Computed properties of Mg5BeNiS8 (Immm)

This crystal was derived from Mg6NiO8 (Fm-3m) by replacing 16.7% of the Mg by Be in an ordered pattern, then replacing O by S.

We optimised the atoms and lattice with plane-wave HSE06 in our DFT code, keeping the symmetry. We then ran G0W0@HSE06 (VASP) on the result. For comparison we relaxed it with r2SCAN (our DFT code).

Computing times, on virtual CPUs of a shared AMD EPYC server
Method | k-points | One run
HSE06 (our DFT code) | 4×4×4 | 84 s on 2 CPUs
r2SCAN (our DFT code) | 4×4×4 | 48 s on 1 CPU
r2SCAN+rVV10 (our DFT code) | 4×4×4 | 24 s on 1 CPU
TASK (VASP) | 4×4×4 | not given
PBE0 (our DFT code) | 3×3×3 | 45 s on 2 CPUs
G0W0@HSE06 (VASP) | 2×2×2 | not given
evGW@r2SCAN (VASP) | 2×2×2 | not given
PBEsol+DMFT (w2dynamics) | 6×6×6 | not given
One run is the wall time to compute the 15-atom cell from scratch, at fixed geometry with those k-points, plus any analysis of its bands, orbitals and charges, which differs between methods. Semilocal runs correct the energies, forces and stresses of PBE0 (our DFT code) for a coarse k-mesh, and a single run's time leaves them out. DMFT's k-points and times are for primitive cells, which can have fewer atoms, and one run covers its bands and all the iterations of its loop.

A machine-learned potential finds that this structure, once disturbed, distorts and gains at least 16 meV per atom. The G0W0@HSE06 gap is rough, as its basis and k-mesh aren't fully converged. The properties listed below are for a state with no moment on Ni. The formation energy's elemental references include the S8 molecule.

The crystal is orthorhombic (Immm). Its primitive cell in fractional coordinates:
a, b, c = 6.97, 7.193, 7.193 Å; α, β, γ = 60.57°, 61.02°, 61.02°
S 0.2407 0.2593 0.2593
S 0.7593 0.7407 0.7407
S 0.7767 0.2233 0.2233
S 0.2233 0.7767 0.7767
S 0.2494 0.7895 0.2105
S 0.7506 0.2105 0.7895
S 0.2494 0.2105 0.7895
S 0.7506 0.7895 0.2105
Be 0.5 0 0
Mg 0.5 0 0.5
Mg 0 0.5 0.5
Mg 0 0.5 0
Mg 0.5 0.5 0
Mg 0 0 0.5
Ni 0 0 0

At 0 K, PBEsol in our DFT code finds it unstable, with imaginary vibration at the zone centre (down to 192i cm⁻¹).

Property | Method and value
Band gap (eV) | HSE06 gives 1.09, G0W0@HSE06 gives 1.90, r2SCAN gives 0.48
Formation energy (eV/atom) | HSE06 gives −1.136, r2SCAN gives −1.219
Volume per atom (Å³) | HSE06 gives 17.33, r2SCAN gives 17.44
Harmonic-mean hole mass (m_e) | r2SCAN gives 0.80

In HSE06 the gap is indirect. evGW@r2SCAN tends to overestimate gaps. The self-consistent evGW@r2SCAN in the program VASP gives a band gap of 2.27 eV. Dynamical mean-field theory (PBEsol+DMFT in w2dynamics; U = 8.9 eV and J = 0.93 eV on Ni d; a static U of 3 eV on S p) describes the paramagnet at 600 K. Such results depend on U and J, and a gap is typically 0.6 eV off. The paramagnet is an insulator, whose states are 1% Ni d just below the gap and 27% just above. It has a gap of about 0.3 eV and no large unscreened d moment.